Relaxed structures: Zr3Ta2AlC2

In Zr3Ta2AlC2, every Ta atom was replaced by Hf or W. Each began in the structure of Zr3Ta2AlC2, and the atoms and the lattice relaxed within its symmetry.

Zr3Ta2AlC2 (P3m1), relaxed in SCAN (VASP):
{"group": "P3m1", "cell": {"a": 3.183, "c": 14.987}, "sites": [["Al", "1b", "1/3", "2/3", 0.7394], ["C", "1a", 0, 0, 0.5133], ["C", "1a", 0, 0, 0.9856], ["Ta", "1b", "1/3", "2/3", 0.433], ["Ta", "1c", "2/3", "1/3", 0.5938], ["Zr", "1b", "1/3", "2/3", 0.0746], ["Zr", "1c", "2/3", "1/3", 0.2615], ["Zr", "1c", "2/3", "1/3", 0.8988]]}

Zr3Hf2AlC2 (P3m1), relaxed in PBEsol (our DFT code):
{"group": "P3m1", "cell": {"a": 3.246, "c": 15.128}, "sites": [["Al", "1b", "1/3", "2/3", 0.748], ["C", "1a", 0, 0, 0.5118], ["C", "1a", 0, 0, 0.9887], ["Hf", "1b", "1/3", "2/3", 0.4255], ["Hf", "1c", "2/3", "1/3", 0.5924], ["Zr", "1b", "1/3", "2/3", 0.0754], ["Zr", "1c", "2/3", "1/3", 0.2525], ["Zr", "1c", "2/3", "1/3", 0.9057]]}

Zr3Hf2AlC2 (P3m1), relaxed in SCAN (VASP):
{"group": "P3m1", "cell": {"a": 3.264, "c": 15.191}, "sites": [["Al", "1b", "1/3", "2/3", 0.747], ["C", "1a", 0, 0, 0.5131], ["C", "1a", 0, 0, 0.9876], ["Hf", "1b", "1/3", "2/3", 0.4271], ["Hf", "1c", "2/3", "1/3", 0.5922], ["Zr", "1b", "1/3", "2/3", 0.0747], ["Zr", "1c", "2/3", "1/3", 0.2537], ["Zr", "1c", "2/3", "1/3", 0.9047]]}

Zr3W2AlC2 (P3m1), relaxed in PBEsol (our DFT code):
{"group": "P3m1", "cell": {"a": 3.145, "c": 14.608}, "sites": [["Al", "1b", "1/3", "2/3", 0.7339], ["C", "1a", 0, 0, 0.5116], ["C", "1a", 0, 0, 0.9869], ["W", "1b", "1/3", "2/3", 0.4353], ["W", "1c", "2/3", "1/3", 0.5892], ["Zr", "1b", "1/3", "2/3", 0.0783], ["Zr", "1c", "2/3", "1/3", 0.2673], ["Zr", "1c", "2/3", "1/3", 0.8976]]}

Zr3W2AlC2 (P3m1), relaxed in SCAN (VASP):
{"group": "P3m1", "cell": {"a": 3.167, "c": 14.615}, "sites": [["Al", "1b", "1/3", "2/3", 0.7321], ["C", "1a", 0, 0, 0.5127], ["C", "1a", 0, 0, 0.9855], ["W", "1b", "1/3", "2/3", 0.4369], ["W", "1c", "2/3", "1/3", 0.5899], ["Zr", "1b", "1/3", "2/3", 0.0775], ["Zr", "1c", "2/3", "1/3", 0.2692], ["Zr", "1c", "2/3", "1/3", 0.8961]]}

Zr3Hf2AlC2 (P3m1), held on the lattice of Zr3Ta2AlC2, relaxed in r2SCAN (our DFT code):
{"group": "P3m1", "cell": {"a": 3.193, "c": 15.027}, "sites": [["Al", "1b", "1/3", "2/3", 0.7477], ["C", "1a", 0, 0, 0.5122], ["C", "1a", 0, 0, 0.9884], ["Hf", "1b", "1/3", "2/3", 0.4243], ["Hf", "1c", "2/3", "1/3", 0.5939], ["Zr", "1b", "1/3", "2/3", 0.077], ["Zr", "1c", "2/3", "1/3", 0.2525], ["Zr", "1c", "2/3", "1/3", 0.9039]]}

Zr3Hf2AlC2 (P3m1), held on the lattice of Zr3Ta2AlC2, relaxed in PBEsol (our DFT code):
{"group": "P3m1", "cell": {"a": 3.166, "c": 14.937}, "sites": [["Al", "1b", "1/3", "2/3", 0.748], ["C", "1a", 0, 0, 0.5109], ["C", "1a", 0, 0, 0.9897], ["Hf", "1b", "1/3", "2/3", 0.4234], ["Hf", "1c", "2/3", "1/3", 0.5935], ["Zr", "1b", "1/3", "2/3", 0.0778], ["Zr", "1c", "2/3", "1/3", 0.252], ["Zr", "1c", "2/3", "1/3", 0.9046]]}

Zr3Hf2AlC2 (P3m1), held on the lattice of Zr3Ta2AlC2, relaxed in SCAN (VASP):
{"group": "P3m1", "cell": {"a": 3.183, "c": 14.987}, "sites": [["Al", "1b", "1/3", "2/3", 0.747], ["C", "1a", 0, 0, 0.5119], ["C", "1a", 0, 0, 0.9887], ["Hf", "1b", "1/3", "2/3", 0.4251], ["Hf", "1c", "2/3", "1/3", 0.5933], ["Zr", "1b", "1/3", "2/3", 0.0771], ["Zr", "1c", "2/3", "1/3", 0.2531], ["Zr", "1c", "2/3", "1/3", 0.9036]]}
